Relaxed structures: In3NP2

One point defect at a time was put into strained In3NP2: N vacancy; In vacancy (next to 1 N). The perfect cell has 24 atoms. Its lattice was held, and the atoms relaxed.

In3NP2 (P3m1), under +0.8% of biaxial strain in the (0001) plane ({111} on the underlying cubic axes), relaxed in PBEsol (VASP):
{"group": "P3m1", "cell": {"a": 3.974, "c": 9.707}, "sites": [["In", "1a", 0, 0, 0.3345], ["In", "1b", "1/3", "2/3", 0.9737], ["In", "1c", "2/3", "1/3", 0.6946], ["N", "1c", "2/3", "1/3", 0.9176], ["P", "1a", 0, 0, 0.5942], ["P", "1b", "1/3", "2/3", 0.2355]]}

A neutral N vacancy in In3NP2 (P3m1), under +0.8% of biaxial strain in the (0001) plane ({111} on the underlying cubic axes), 24-atom cell, relaxed in PBEsol (VASP):
{"group": "P3m1", "cell": {"a": 7.948, "c": 9.707}, "sites": [["In", "1a", 0, 0, 0.2506], ["In", "1b", "1/3", "2/3", 0.0246], ["In", "1c", "2/3", "1/3", 0.6695], ["In", "3d", 0.0062, 0.5031, 0.3145], ["In", "3d", 0.1643, 0.3285, 0.6628], ["In", "3d", 0.3676, 0.1838, 0.0329], ["N", "3d", 0.5003, 0.0007, 0.0885], ["P", "1b", "1/3", "2/3", 0.757], ["P", "1c", "2/3", "1/3", 0.408], ["P", "3d", 0.1564, 0.3129, 0.4], ["P", "3d", 0.3316, 0.1658, 0.7706]]}

A neutral In vacancy (next to 1 N) in In3NP2 (P3m1), under +0.8% of biaxial strain in the (0001) plane ({111} on the underlying cubic axes), 24-atom cell, spin-polarized, relaxed in PBEsol (VASP):
{"group": "P3m1", "cell": {"a": 7.948, "c": 9.707}, "sites": [["In", "1b", "1/3", "2/3", 0.0256], ["In", "1c", "2/3", "1/3", 0.6701], ["In", "3d", 0.0109, 0.5055, 0.3152], ["In", "3d", 0.1646, 0.3291, 0.6532], ["In", "3d", 0.3347, 0.1673, 0.0355], ["N", "1a", 0, 0, 0.0649], ["N", "3d", 0.0007, 0.5003, 0.0894], ["P", "1b", "1/3", "2/3", 0.7563], ["P", "1c", "2/3", "1/3", 0.4093], ["P", "3d", 0.1396, 0.2791, 0.3938], ["P", "3d", 0.3294, 0.1647, 0.7689]]}
